Relaxed structures: SrAu4As2

One point defect at a time was put into SrAu4As2: As vacancy; Au-on-As antisite. The perfect cell has 28 atoms. Its lattice was held, and the atoms relaxed.

SrAu4As2 (P42/mnm), relaxed in r2SCAN:
{"group": "P4_2/mnm", "cell": {"a": 8.2, "c": 4.318}, "sites": [["As", "4f", 0.2275, 0.7725, 0.5], ["Au", "8i", 0.0701, 0.3236, 0.5], ["Sr", "2a", 0, 0, 0]]}

SrAu4As2 (P42/mnm), relaxed in PBEsol:
{"group": "P4_2/mnm", "cell": {"a": 8.087, "c": 4.284}, "sites": [["As", "4f", 0.2258, 0.7742, 0.5], ["Au", "8i", 0.0752, 0.3296, 0.5], ["Sr", "2a", 0, 0, 0]]}

SrAu4As2 (P42/mnm), relaxed in r2SCAN+D3(BJ)-ATM:
{"group": "P4_2/mnm", "cell": {"a": 8.162, "c": 4.298}, "sites": [["As", "4f", 0.2266, 0.7734, 0.5], ["Au", "8i", 0.0716, 0.3249, 0.5], ["Sr", "2a", 0, 0, 0]]}

A neutral As vacancy in SrAu4As2 (P42/mnm), 28-atom cell, relaxed in r2SCAN:
{"group": "Imm2", "cell": {"a": 8.636, "b": 11.597, "c": 11.597}, "sites": [["As", "2a", 0, 0, 0.7258], ["As", "2b", 0, 0.5, 0.2264], ["As", "2b", 0, 0.5, 0.7664], ["As", "8e", 0.248, 0.2753, 0.5078], ["Au", "4d", 0, 0.178, 0.5989], ["Au", "4d", 0, 0.1932, 0.3491], ["Au", "4d", 0, 0.3028, 0.8732], ["Au", "4d", 0, 0.3042, 0.1247], ["Au", "8e", 0.24, 0.1231, 0.21], ["Au", "8e", 0.2427, 0.1253, 0.8115], ["Sr", "2a", 0, 0, 0.0193], ["Sr", "2b", 0, 0.5, 0.4998], ["Sr", "4c", 0.2448, 0.5, 0.9894]]}

A neutral As vacancy in SrAu4As2 (P42/mnm), 28-atom cell, relaxed in PBEsol:
{"group": "Imm2", "cell": {"a": 8.568, "b": 11.437, "c": 11.437}, "sites": [["As", "2a", 0, 0, 0.7338], ["As", "2b", 0, 0.5, 0.2193], ["As", "2b", 0, 0.5, 0.7699], ["As", "8e", 0.2452, 0.276, 0.5027], ["Au", "4d", 0, 0.1886, 0.6139], ["Au", "4d", 0, 0.1916, 0.3582], ["Au", "4d", 0, 0.2894, 0.1262], ["Au", "4d", 0, 0.2943, 0.8727], ["Au", "8e", 0.2431, 0.1241, 0.2128], ["Au", "8e", 0.2495, 0.3721, 0.2984], ["Sr", "2a", 0, 0, 0.0181], ["Sr", "2b", 0, 0.5, 0.4981], ["Sr", "4c", 0.2458, 0.5, 0.9945]]}

A neutral Au-on-As antisite in SrAu4As2 (P42/mnm), 28-atom cell, relaxed in r2SCAN:
{"group": "Imm2", "cell": {"a": 8.636, "b": 11.597, "c": 11.597}, "sites": [["As", "2a", 0, 0, 0.7232], ["As", "2b", 0, 0.5, 0.224], ["As", "2b", 0, 0.5, 0.7656], ["As", "8e", 0.2491, 0.2759, 0.5036], ["Au", "2a", 0, 0, 0.284], ["Au", "4d", 0, 0.1876, 0.6095], ["Au", "4d", 0, 0.2218, 0.3593], ["Au", "4d", 0, 0.304, 0.123], ["Au", "4d", 0, 0.3051, 0.8745], ["Au", "8e", 0.2415, 0.1228, 0.8063], ["Au", "8e", 0.2484, 0.1334, 0.2082], ["Sr", "2a", 0, 0, 0.0084], ["Sr", "2b", 0, 0.5, 0.4996], ["Sr", "4c", 0.2455, 0.5, 0.9952]]}

A neutral Au-on-As antisite in SrAu4As2 (P42/mnm), 28-atom cell, relaxed in PBEsol:
{"group": "Imm2", "cell": {"a": 8.568, "b": 11.437, "c": 11.437}, "sites": [["As", "2a", 0, 0, 0.719], ["As", "2b", 0, 0.5, 0.2217], ["As", "2b", 0, 0.5, 0.7704], ["As", "8e", 0.2498, 0.2766, 0.5002], ["Au", "2a", 0, 0, 0.2808], ["Au", "4d", 0, 0.2044, 0.6218], ["Au", "4d", 0, 0.2211, 0.3674], ["Au", "4d", 0, 0.2943, 0.1268], ["Au", "4d", 0, 0.2981, 0.8754], ["Au", "8e", 0.2443, 0.124, 0.7967], ["Au", "8e", 0.2488, 0.3679, 0.7096], ["Sr", "2a", 0, 0, 0.0033], ["Sr", "2b", 0, 0.5, 0.4993], ["Sr", "4c", 0.2482, 0.5, 0.9982]]}

A neutral Au-on-As antisite in SrAu4As2 (P42/mnm), 28-atom cell, relaxed in r2SCAN+D3(BJ)-ATM:
{"group": "Imm2", "cell": {"a": 8.595, "b": 11.542, "c": 11.542}, "sites": [["As", "2a", 0, 0, 0.2779], ["As", "2b", 0, 0.5, 0.2331], ["As", "2b", 0, 0.5, 0.7771], ["As", "8e", 0.2493, 0.2765, 0.4976], ["Au", "2a", 0, 0, 0.7162], ["Au", "4d", 0, 0.1918, 0.3872], ["Au", "4d", 0, 0.2215, 0.6381], ["Au", "4d", 0, 0.3012, 0.8757], ["Au", "4d", 0, 0.3039, 0.1247], ["Au", "8e", 0.2422, 0.1231, 0.1964], ["Au", "8e", 0.2492, 0.1328, 0.7919], ["Sr", "2a", 0, 0, 0.993], ["Sr", "2b", 0, 0.5, 0.5006], ["Sr", "4c", 0.2462, 0.5, 0.0036]]}
